Relaxed structures: ScInAlN3

The Sc and In atoms of ScInAlN3 were arranged in different patterns on the sites that they share. All patterns used one cell of 24 atoms with 8 of these sites, and the atoms and the lattice relaxed.

ScInAlN3 (P21), relaxed in PBE (GPAW):
{"group": "P2_1", "cell": {"a": 5.913, "b": 5.337, "c": 5.915, "beta": 119.86}, "sites": [["Al", "2a", 0.3436, 0.5121, 0.5016], ["In", "2a", 0.0062, 0.0174, 0.1757], ["N", "2a", 0.0241, 0.6057, 0.1986], ["N", "2a", 0.346, 0.6216, 0.8122], ["N", "2a", 0.3642, 0.1536, 0.5068], ["Sc", "2a", 0.3342, 0.0186, 0.8255]]}

ScInAlN3 (Cm), Cm order with 57% unlike pairs, relaxed in PBE (GPAW):
{"group": "Cm", "cell": {"a": 5.912, "b": 10.299, "c": 5.32, "beta": 90.14}, "sites": [["Al", "2a", 0.1741, 0.5, 0.4858], ["Al", "2a", 0.4918, 0.5, 0.991], ["In", "4b", 0.004, 0.3369, 0.983], ["N", "2a", 0.1977, 0.5, 0.8456], ["N", "2a", 0.4749, 0.5, 0.3499], ["N", "4b", 0.0111, 0.3447, 0.3964], ["N", "4b", 0.1493, 0.1506, 0.8758], ["Sc", "4b", 0.1606, 0.1628, 0.4797]]}

ScInAlN3 (Cm), Cm order with 29% unlike pairs, relaxed in PBE (GPAW):
{"group": "Cm", "cell": {"a": 5.928, "b": 10.315, "c": 10.572, "beta": 90.19}, "sites": [["Al", "2a", 0.007, 0, 0.9896], ["Al", "2a", 0.0102, 0, 0.4976], ["Al", "2a", 0.327, 0, 0.2391], ["Al", "2a", 0.327, 0, 0.7494], ["In", "4b", 0.3367, 0.3362, 0.2381], ["In", "4b", 0.4934, 0.1616, 0.4976], ["N", "2a", 0.0295, 0, 0.1706], ["N", "2a", 0.0313, 0, 0.6774], ["N", "2a", 0.3023, 0, 0.4217], ["N", "2a", 0.3096, 0, 0.9287], ["N", "4b", 0.3469, 0.3455, 0.9376], ["N", "4b", 0.3482, 0.348, 0.4475], ["N", "4b", 0.4836, 0.1514, 0.1832], ["N", "4b", 0.4905, 0.1548, 0.7071], ["Sc", "4b", 0.3427, 0.3383, 0.7402], ["Sc", "4b", 0.4975, 0.1638, 0.9827]]}
